Relaxed structures: YAlN2

One point defect at a time was put into YAlN2: Y-on-Al antisite; Y vacancy; Al-on-Y antisite. The perfect cell has 32 atoms. Its lattice was held, and the atoms relaxed.

YAlN2 (P-4m2), relaxed in HSE06:
{"group": "P-4m2", "cell": {"a": 3.408, "c": 4.802}, "sites": [["Al", "1c", 0.5, 0.5, 0.5], ["N", "2g", 0, 0.5, 0.2962], ["Y", "1a", 0, 0, 0]]}

A neutral Y-on-Al antisite in YAlN2 (P-4m2), 32-atom cell, relaxed in HSE06:
{"group": "I-42m", "cell": {"a": 9.64, "c": 9.603}, "sites": [["Al", "2a", 0, 0, 0], ["Al", "4c", 0, 0.5, 0], ["Al", "8i", 0.2468, 0.2468, 0.9968], ["N", "8i", 0.1221, 0.1221, 0.9008], ["N", "8i", 0.1407, 0.1407, 0.378], ["N", "16j", 0.1222, 0.3723, 0.5986], ["Y", "2b", 0, 0, 0.5], ["Y", "16j", 0.0009, 0.2546, 0.7591]]}

A neutral Y-on-Al antisite in YAlN2 (P-4m2), 32-atom cell, relaxed in PBEsol:
{"group": "I-42m", "cell": {"a": 9.637, "c": 9.565}, "sites": [["Al", "2a", 0, 0, 0], ["Al", "4c", 0, 0.5, 0], ["Al", "8i", 0.2471, 0.2471, 0.9972], ["N", "8i", 0.1223, 0.1223, 0.901], ["N", "8i", 0.1402, 0.1402, 0.3778], ["N", "16j", 0.1221, 0.3721, 0.5987], ["Y", "2b", 0, 0, 0.5], ["Y", "16j", 0.001, 0.2545, 0.7591]]}

A neutral Y-on-Al antisite in YAlN2 (P-4m2), 32-atom cell, relaxed in r2SCAN:
{"group": "I-42m", "cell": {"a": 9.645, "c": 9.63}, "sites": [["Al", "2a", 0, 0, 0], ["Al", "4c", 0, 0.5, 0], ["Al", "8i", 0.2467, 0.2467, 0.9968], ["N", "8i", 0.122, 0.122, 0.9015], ["N", "8i", 0.1412, 0.1412, 0.3781], ["N", "16j", 0.1223, 0.3723, 0.5979], ["Y", "2b", 0, 0, 0.5], ["Y", "16j", 0.0011, 0.2547, 0.7592]]}

A neutral Y vacancy in YAlN2 (P-4m2), 32-atom cell, spin-polarized, relaxed in HSE06:
{"group": "I-42m", "cell": {"a": 9.64, "c": 9.603}, "sites": [["Al", "16j", 0.0069, 0.252, 0.2645], ["N", "8i", 0.1212, 0.1212, 0.8162], ["N", "8i", 0.1384, 0.1384, 0.3699], ["N", "16j", 0.1208, 0.372, 0.1481], ["Y", "2b", 0, 0, 0.5], ["Y", "4c", 0, 0.5, 0], ["Y", "8i", 0.2275, 0.2275, 0.0036]]}

A neutral Y vacancy in YAlN2 (P-4m2), 32-atom cell, spin-polarized, relaxed in PBEsol:
{"group": "I-42m", "cell": {"a": 9.637, "c": 9.565}, "sites": [["Al", "16j", 0.0058, 0.2511, 0.265], ["N", "8i", 0.1208, 0.1208, 0.8145], ["N", "8i", 0.1388, 0.1388, 0.3711], ["N", "16j", 0.12, 0.3713, 0.1477], ["Y", "2b", 0, 0, 0.5], ["Y", "4c", 0, 0.5, 0], ["Y", "8i", 0.226, 0.226, 0.0021]]}

A neutral Y vacancy in YAlN2 (P-4m2), 32-atom cell, spin-polarized, relaxed in r2SCAN:
{"group": "I-42m", "cell": {"a": 9.645, "c": 9.63}, "sites": [["Al", "16j", 0.0065, 0.2517, 0.2647], ["N", "8i", 0.1205, 0.1205, 0.8148], ["N", "8i", 0.1389, 0.1389, 0.3699], ["N", "16j", 0.1205, 0.3717, 0.1486], ["Y", "2b", 0, 0, 0.5], ["Y", "4c", 0, 0.5, 0], ["Y", "8i", 0.2264, 0.2264, 0.0031]]}

A neutral Al-on-Y antisite in YAlN2 (P-4m2), 32-atom cell, relaxed in HSE06:
{"group": "I-42m", "cell": {"a": 9.64, "c": 9.603}, "sites": [["Al", "2a", 0, 0, 0], ["Al", "16j", 0.004, 0.2453, 0.2467], ["N", "8i", 0.1105, 0.1105, 0.8691], ["N", "8i", 0.1264, 0.1264, 0.3533], ["N", "16j", 0.1231, 0.3702, 0.6505], ["Y", "2b", 0, 0, 0.5], ["Y", "4c", 0, 0.5, 0], ["Y", "8i", 0.2457, 0.2457, 0.0007]]}

A neutral Al-on-Y antisite in YAlN2 (P-4m2), 32-atom cell, relaxed in PBEsol:
{"group": "I-42m", "cell": {"a": 9.637, "c": 9.565}, "sites": [["Al", "2a", 0, 0, 0], ["Al", "16j", 0.0034, 0.2452, 0.2465], ["N", "8i", 0.1108, 0.1108, 0.8691], ["N", "8i", 0.1263, 0.1263, 0.3534], ["N", "16j", 0.1233, 0.3705, 0.6503], ["Y", "2b", 0, 0, 0.5], ["Y", "4c", 0, 0.5, 0], ["Y", "8i", 0.2461, 0.2461, 0.0006]]}

A neutral Al-on-Y antisite in YAlN2 (P-4m2), 32-atom cell, relaxed in r2SCAN:
{"group": "I-42m", "cell": {"a": 9.645, "c": 9.63}, "sites": [["Al", "2a", 0, 0, 0], ["Al", "16j", 0.0038, 0.2453, 0.2465], ["N", "8i", 0.1104, 0.1104, 0.8692], ["N", "8i", 0.1263, 0.1263, 0.3525], ["N", "16j", 0.1231, 0.3702, 0.6511], ["Y", "2b", 0, 0, 0.5], ["Y", "4c", 0, 0.5, 0], ["Y", "8i", 0.246, 0.246, 0.0007]]}
